Relaxed structures: Li2TiWO6

In Li2TiWO6, one W atom in 4 was replaced by V, Mo or Ta. All runs used one cell of 40 atoms, in which the atoms and the lattice relaxed.

Li2TiWO6 (R3), relaxed in PBE (VASP):
{"group": "R3", "cell": {"a": 5.11, "c": 13.711}, "sites": [["Li", "3a", 0, 0, 0.2779], ["Li", "3a", 0, 0, 0.7835], ["O", "9b", 0.048, 0.3351, 0.0629], ["O", "9b", 0.054, 0.7098, 0.5649], ["Ti", "3a", 0, 0, 0.5022], ["W", "3a", 0, 0, 0.9967]]}

V substituting for W in Li2TiWO6 (R3), 1 in 4, spin-polarized, relaxed in PBE (VASP):
{"group": "R3", "cell": {"a": 10.2, "c": 13.695}, "sites": [["Li", "3a", 0, 0, 0.2085], ["Li", "3a", 0, 0, 0.7228], ["Li", "9b", 0.0078, 0.5041, 0.7212], ["Li", "9b", 0.1676, 0.3363, 0.5525], ["O", "9b", 0.023, 0.8601, 0.9384], ["O", "9b", 0.0241, 0.3573, 0.9364], ["O", "9b", 0.0252, 0.1715, 0.4346], ["O", "9b", 0.0284, 0.6738, 0.4364], ["O", "9b", 0.1429, 0.6693, 0.9377], ["O", "9b", 0.1446, 0.4727, 0.4345], ["O", "9b", 0.1624, 0.0257, 0.1015], ["O", "9b", 0.1655, 0.1434, 0.6041], ["Ti", "3a", 0, 0, 0.4978], ["Ti", "9b", 0.1674, 0.3365, 0.8324], ["V", "3a", 0, 0, 0.994], ["W", "9b", 0.1663, 0.8326, 0.3376]]}

Mo substituting for W in Li2TiWO6 (R3), 1 in 4, relaxed in PBE (VASP):
{"group": "R3", "cell": {"a": 10.219, "c": 13.719}, "sites": [["Li", "3a", 0, 0, 0.2134], ["Li", "3a", 0, 0, 0.7231], ["Li", "9b", 0.002, 0.4997, 0.2157], ["Li", "9b", 0.1668, 0.3339, 0.0563], ["Mo", "3a", 0, 0, 0.9989], ["O", "9b", 0.0208, 0.8557, 0.9375], ["O", "9b", 0.0249, 0.3568, 0.9377], ["O", "9b", 0.0266, 0.6717, 0.435], ["O", "9b", 0.0272, 0.1721, 0.4355], ["O", "9b", 0.1429, 0.6678, 0.9372], ["O", "9b", 0.1449, 0.4725, 0.4356], ["O", "9b", 0.1608, 0.0201, 0.1021], ["O", "9b", 0.1656, 0.1423, 0.604], ["Ti", "3a", 0, 0, 0.4981], ["Ti", "9b", 0.1674, 0.3374, 0.8303], ["W", "9b", 0.1666, 0.8329, 0.3371]]}

Ta substituting for W in Li2TiWO6 (R3), 1 in 4, spin-polarized, relaxed in PBE (VASP):
{"group": "R3", "cell": {"a": 10.245, "c": 13.755}, "sites": [["Li", "3a", 0, 0, 0.2186], ["Li", "3a", 0, 0, 0.7184], ["Li", "9b", 0.0014, 0.501, 0.7219], ["Li", "9b", 0.1657, 0.8312, 0.5515], ["O", "9b", 0.0001, 0.311, 0.2701], ["O", "9b", 0.0006, 0.8117, 0.2703], ["O", "9b", 0.0266, 0.1717, 0.4343], ["O", "9b", 0.0279, 0.8526, 0.9354], ["O", "9b", 0.0289, 0.674, 0.4345], ["O", "9b", 0.1445, 0.4732, 0.4337], ["O", "9b", 0.1645, 0.0248, 0.1038], ["O", "9b", 0.166, 0.1425, 0.6033], ["Ta", "3a", 0, 0, 0.0054], ["Ti", "3a", 0, 0, 0.4969], ["Ti", "9b", 0.0076, 0.5065, 0.5007], ["W", "9b", 0.0003, 0.4998, 0.0024]]}
